Relaxed structures: Sr2YScAg4Zn4

Shear strain was applied to Sr2YScAg4Zn4 between [001] and [010]. The strain is the decrease of the right angle between them, in hundredths of a radian. Indices refer to the conventional cell of the ordered crystal (C2/m). On the hexagonal axes of the simpler crystal in which Sc and Y aren't told apart, [001] is of the type <10-10> and [010] is of the type <11-20>. Only the atoms relaxed in the strained cells.

Sr2YScAg4Zn4 (C2/m), relaxed in PBEsol:
{"group": "C2/m", "cell": {"a": 16.713, "b": 4.544, "c": 7.898, "beta": 118.16}, "sites": [["Ag", "4i", 0.0992, 0.5, 0.2626], ["Ag", "4i", 0.1011, 0, 0.7711], ["Sc", "2a", 0, 0, 0], ["Sr", "4i", 0.2484, 0, 0.2475], ["Y", "2d", 0, 0.5, 0.5], ["Zn", "4i", 0.0961, 0.5, 0.9331], ["Zn", "4i", 0.1003, 0, 0.4294]]}

Sr2YScAg4Zn4 (C2/m), relaxed in HSE06:
{"group": "C2/m", "cell": {"a": 17.173, "b": 4.625, "c": 8.04, "beta": 117.78}, "sites": [["Ag", "4i", 0.0989, 0, 0.4355], ["Ag", "4i", 0.1012, 0.5, 0.9311], ["Sc", "2d", 0, 0.5, 0.5], ["Sr", "4i", 0.2483, 0.5, 0.7491], ["Y", "2a", 0, 0, 0], ["Zn", "4i", 0.0963, 0, 0.7589], ["Zn", "4i", 0.1009, 0.5, 0.2726]]}

Sr2YScAg4Zn4 (C2/m), +1.12% shear strain between [001] and [010], relaxed in r2SCAN:
{"group": "P-1", "cell": {"a": 4.573, "b": 7.929, "c": 8.815, "alpha": 116.51, "beta": 104.74, "gamma": 90.64}, "sites": [["Ag", "2i", 0.0978, 0.763, 0.6987], ["Ag", "2i", 0.3987, 0.7283, 0.2972], ["Sc", "1h", 0.5, 0.5, 0.5], ["Sr", "2i", 0.2515, 0.2525, 0.0031], ["Y", "1b", 0, 0, 0.5], ["Zn", "2i", 0.0978, 0.4337, 0.6927], ["Zn", "2i", 0.3987, 0.0703, 0.2978]]}

Sr2YScAg4Zn4 (C2/m), +1.12% shear strain between [001] and [010], relaxed in PBEsol:
{"group": "P-1", "cell": {"a": 4.544, "b": 7.898, "c": 8.648, "alpha": 116.94, "beta": 104.93, "gamma": 90.64}, "sites": [["Ag", "2i", 0.0978, 0.7626, 0.6984], ["Ag", "2i", 0.399, 0.7289, 0.2978], ["Sc", "1h", 0.5, 0.5, 0.5], ["Sr", "2i", 0.2515, 0.2525, 0.0031], ["Y", "1b", 0, 0, 0.5], ["Zn", "2i", 0.0977, 0.4331, 0.6923], ["Zn", "2i", 0.3994, 0.0706, 0.2994]]}

Sr2YScAg4Zn4 (C2/m), +1.12% shear strain between [001] and [010], relaxed in HSE06:
{"group": "P-1", "cell": {"a": 4.625, "b": 8.041, "c": 8.882, "alpha": 116.62, "beta": 104.79, "gamma": 90.64}, "sites": [["Ag", "2i", 0.1009, 0.4355, 0.6978], ["Ag", "2i", 0.3984, 0.069, 0.2977], ["Sc", "1h", 0.5, 0.5, 0.5], ["Sr", "2i", 0.2517, 0.2509, 0.0034], ["Y", "1b", 0, 0, 0.5], ["Zn", "2i", 0.0947, 0.7588, 0.6924], ["Zn", "2i", 0.3993, 0.7274, 0.2983]]}

Sr2YScAg4Zn4 (C2/m), +2.25% shear strain between [001] and [010], relaxed in r2SCAN:
{"group": "P-1", "cell": {"a": 4.573, "b": 7.93, "c": 8.803, "alpha": 116.36, "beta": 104.46, "gamma": 91.29}, "sites": [["Ag", "2i", 0.0963, 0.7629, 0.6986], ["Ag", "2i", 0.3989, 0.7283, 0.2973], ["Sc", "1h", 0.5, 0.5, 0.5], ["Sr", "2i", 0.2515, 0.2524, 0.003], ["Y", "1b", 0, 0, 0.5], ["Zn", "2i", 0.0992, 0.4337, 0.6926], ["Zn", "2i", 0.3987, 0.0704, 0.2979]]}

Sr2YScAg4Zn4 (C2/m), +2.25% shear strain between [001] and [010], relaxed in PBEsol:
{"group": "P-1", "cell": {"a": 4.544, "b": 7.898, "c": 8.637, "alpha": 116.79, "beta": 104.64, "gamma": 91.29}, "sites": [["Ag", "2i", 0.0963, 0.7626, 0.6984], ["Ag", "2i", 0.3992, 0.7289, 0.2979], ["Sc", "1h", 0.5, 0.5, 0.5], ["Sr", "2i", 0.2515, 0.2524, 0.003], ["Y", "1b", 0, 0, 0.5], ["Zn", "2i", 0.0993, 0.4331, 0.6922], ["Zn", "2i", 0.3992, 0.0706, 0.2995]]}

Sr2YScAg4Zn4 (C2/m), +2.25% shear strain between [001] and [010], relaxed in HSE06:
{"group": "P-1", "cell": {"a": 4.626, "b": 8.041, "c": 8.87, "alpha": 116.47, "beta": 104.51, "gamma": 91.29}, "sites": [["Ag", "2i", 0.1027, 0.4354, 0.6977], ["Ag", "2i", 0.398, 0.0692, 0.2979], ["Sc", "1h", 0.5, 0.5, 0.5], ["Sr", "2i", 0.2517, 0.2509, 0.0033], ["Y", "1b", 0, 0, 0.5], ["Zn", "2i", 0.093, 0.7586, 0.6922], ["Zn", "2i", 0.3996, 0.7277, 0.2987]]}

Sr2YScAg4Zn4 (C2/m), +3.38% shear strain between [001] and [010], relaxed in r2SCAN:
{"group": "P-1", "cell": {"a": 4.574, "b": 7.93, "c": 8.792, "alpha": 116.21, "beta": 104.18, "gamma": 91.94}, "sites": [["Ag", "2i", 0.0947, 0.7629, 0.6985], ["Ag", "2i", 0.399, 0.7283, 0.2974], ["Sc", "1h", 0.5, 0.5, 0.5], ["Sr", "2i", 0.2514, 0.2524, 0.003], ["Y", "1b", 0, 0, 0.5], ["Zn", "2i", 0.1005, 0.4337, 0.6924], ["Zn", "2i", 0.3987, 0.0705, 0.2981]]}

Sr2YScAg4Zn4 (C2/m), +3.38% shear strain between [001] and [010], relaxed in PBEsol:
{"group": "P-1", "cell": {"a": 4.545, "b": 7.899, "c": 8.625, "alpha": 116.64, "beta": 104.36, "gamma": 91.94}, "sites": [["Ag", "2i", 0.0949, 0.7626, 0.6984], ["Ag", "2i", 0.3993, 0.7289, 0.2979], ["Sc", "1h", 0.5, 0.5, 0.5], ["Sr", "2i", 0.2514, 0.2524, 0.003], ["Y", "1b", 0, 0, 0.5], ["Zn", "2i", 0.1007, 0.4331, 0.6922], ["Zn", "2i", 0.399, 0.0706, 0.2995]]}

Sr2YScAg4Zn4 (C2/m), +3.38% shear strain between [001] and [010], relaxed in HSE06:
{"group": "P-1", "cell": {"a": 4.626, "b": 8.042, "c": 8.858, "alpha": 116.32, "beta": 104.23, "gamma": 91.94}, "sites": [["Ag", "2i", 0.1045, 0.4353, 0.6974], ["Ag", "2i", 0.3977, 0.0694, 0.2983], ["Sc", "1h", 0.5, 0.5, 0.5], ["Sr", "2i", 0.2517, 0.2508, 0.0031], ["Y", "1b", 0, 0, 0.5], ["Zn", "2i", 0.0915, 0.7582, 0.6917], ["Zn", "2i", 0.3998, 0.7282, 0.2993]]}
